Relaxed structures: Cr2CoGa

Hydrostatic pressure was applied to Cr2CoGa. The atoms and the lattice relaxed at each pressure.

Cr2CoGa (Fm-3m), spin-polarized, unstable to distortion according to a learned potential, relaxed in PBE (Quantum ESPRESSO):
{"group": "Fm-3m", "cell": {"a": 5.91}, "sites": [["Co", "4a", 0, 0, 0], ["Cr", "8c", 0.25, 0.25, 0.25], ["Ga", "4b", 0, 0, 0.5]]}

Cr2CoGa (Fm-3m), at 1.5 GPa, spin-polarized, relaxed in PBE (Quantum ESPRESSO):
{"group": "Fm-3m", "cell": {"a": 5.891}, "sites": [["Co", "4a", 0, 0, 0], ["Cr", "8c", 0.25, 0.25, 0.25], ["Ga", "4b", 0, 0, 0.5]]}

Cr2CoGa (Fm-3m), at 3 GPa, spin-polarized, relaxed in PBE (Quantum ESPRESSO):
{"group": "Fm-3m", "cell": {"a": 5.874}, "sites": [["Co", "4a", 0, 0, 0], ["Cr", "8c", 0.25, 0.25, 0.25], ["Ga", "4b", 0, 0, 0.5]]}

Cr2CoGa (Fm-3m), at 4.5 GPa, spin-polarized, relaxed in PBE (Quantum ESPRESSO):
{"group": "Fm-3m", "cell": {"a": 5.856}, "sites": [["Co", "4a", 0, 0, 0], ["Cr", "8c", 0.25, 0.25, 0.25], ["Ga", "4b", 0, 0, 0.5]]}

Cr2CoGa (Fm-3m), at 6 GPa, spin-polarized, relaxed in PBE (Quantum ESPRESSO):
{"group": "Fm-3m", "cell": {"a": 5.84}, "sites": [["Co", "4a", 0, 0, 0], ["Cr", "8c", 0.25, 0.25, 0.25], ["Ga", "4b", 0, 0, 0.5]]}
